Relaxed structures: Cu6As2P3Br3

In Cu6As2P3Br3, one As atom in 4 (site 1 of 2) was replaced by Si or Pb. All runs used one cell of 28 atoms, in which the atoms and the lattice relaxed.

Cu6As2P3Br3 (R3), relaxed in PBE (VASP):
{"group": "R3", "cell": {"a": 11.74, "c": 7.697}, "sites": [["As", "3a", 0, 0, 0.3415], ["As", "3a", 0, 0, 0.6877], ["Br", "9b", 0.0602, 0.8399, 0.0308], ["Cu", "9b", 0.0256, 0.6348, 0.1821], ["Cu", "9b", 0.1307, 0.3452, 0.2842], ["P", "9b", 0.0578, 0.1966, 0.5143]]}

Si substituting for As (site 1 of 2) in Cu6As2P3Br3 (R3), 1 in 4, spin-polarized, relaxed in PBE (VASP):
{"group": "R3", "cell": {"a": 11.71, "c": 15.585}, "sites": [["As", "3a", 0, 0, 0.3411], ["As", "3a", 0, 0, 0.6718], ["As", "3a", 0, 0, 0.8425], ["Br", "9b", 0.1654, 0.4543, 0.6867], ["Br", "9b", 0.1707, 0.4522, 0.1868], ["Cu", "9b", 0.0106, 0.5468, 0.9748], ["Cu", "9b", 0.0117, 0.5422, 0.4724], ["Cu", "9b", 0.0582, 0.3552, 0.424], ["Cu", "9b", 0.0616, 0.362, 0.9231], ["P", "9b", 0.1922, 0.7186, 0.9188], ["P", "9b", 0.1924, 0.7231, 0.4234], ["Si", "3a", 0, 0, 0.1785]]}

Pb substituting for As (site 1 of 2) in Cu6As2P3Br3 (R3), 1 in 4, spin-polarized, relaxed in PBE (VASP):
{"group": "R3", "cell": {"a": 11.697, "c": 15.981}, "sites": [["As", "3a", 0, 0, 0.3222], ["As", "3a", 0, 0, 0.6797], ["As", "3a", 0, 0, 0.8444], ["Br", "9b", 0.1616, 0.4285, 0.6757], ["Br", "9b", 0.1747, 0.4447, 0.1831], ["Cu", "9b", 0.001, 0.5491, 0.9835], ["Cu", "9b", 0.062, 0.3764, 0.9213], ["Cu", "9b", 0.0628, 0.3567, 0.428], ["Cu", "9b", 0.1275, 0.7891, 0.8087], ["P", "9b", 0.179, 0.7218, 0.9291], ["P", "9b", 0.1865, 0.717, 0.4307], ["Pb", "3a", 0, 0, 0.137]]}
